Crystal record: SrLaVO4 (Cmmm)

SrLaVO4 was derived from SrLaVO4 (I4mm) by rearranging the Sr and La atoms into a pattern of space group Cmmm.

Method
Our DFT code relaxed the cell in r2SCAN, with our DFT code's soft PAW datasets, plane waves to 500 eV, Gaussian smearing of 0.1 eV. A copy was also relaxed with PBEsol (our DFT code).

Computing times, on virtual CPUs of a shared AMD EPYC server
Method | k-points | One run
r2SCAN (our DFT code) | 6×6×6 | 1.8 min on 2 CPUs
r2SCAN (VASP) | 6×6×6 | not given
PBEsol (our DFT code) | 6×6×6 | 1.8 min on 1 CPU
r2SCAN (our DFT code, second run) | 6×6×6 | 2.1 min on 1 CPU
OFR2 (VASP) | 6×6×6 | not given
HSE06 (our DFT code) | 6×6×6 | 2 min on 12 CPUs
HISS (our DFT code) | 6×6×6 | 1.8 min on 12 CPUs
One run is the wall time to compute the 14-atom cell from scratch, at fixed geometry with those k-points, plus any analysis of its bands, orbitals and charges, which differs between methods.

A machine-learned potential finds that this structure, once disturbed, distorts and gains at least 11 meV per atom. r2SCAN tends to overstate a metal's moments. r2SCAN often misses the gap of magnetic compounds like this one. The density of states is a broadened average over interpolated bands, and can be 20% or more from the value at the Fermi level itself. Bulk SrLaVO4 (Cmmm order) was computed with parallel spins. At its relaxed geometry under PBEsol, the lower of two antiparallel starts ends within 15 meV per magnetic atom, so the true order is left open.

Structure
The crystal is orthorhombic (Cmmm). Its primitive cell in POSCAR format:
SrLaVO4
1.0
-3.8968 3.8968 0
-3.863 -3.863 0
1.9315 1.9315 6.2836
O V Sr La
8 2 2 2
Direct
0 0.4791 0.9582
0.5 0.9706 0.9413
0.5 0.3132 0.6264
0 0.8047 0.6095
0.7417 0.3968 0.2839
0.2583 0.8871 0.2839
0.7417 0.8871 0.2839
0.2583 0.3968 0.2839
0.5 0.1419 0.2839
0 0.6419 0.2839
0 0.9999 0.9997
0 0.284 0.568
0.5 0.5003 0.0006
0.5 0.7836 0.5671

Properties
Property | Method and value
Formation energy (eV/atom) | r2SCAN gives −3.215, PBEsol gives −2.969
Spin moment per atom (μB) | r2SCAN gives 0.29, PBEsol gives 0.26
Volume per atom (Å³) | r2SCAN gives 13.51, PBEsol gives 13.08
Density of states within 0.4 eV of E_F (states/eV per atom) | r2SCAN gives 0.19, PBEsol gives 0.35

It has no band gap in r2SCAN, and the states at the Fermi level are mainly V d. PBEsol+DMFT in the program w2dynamics has no result, as its Monte Carlo chains stayed in different states.

Stability
At 0 K, PBEsol finds it unstable, with imaginary vibration at the zone centre (down to 74i cm⁻¹). In r2SCAN another ordering, of space group I4mm, lies 4 meV/atom lower.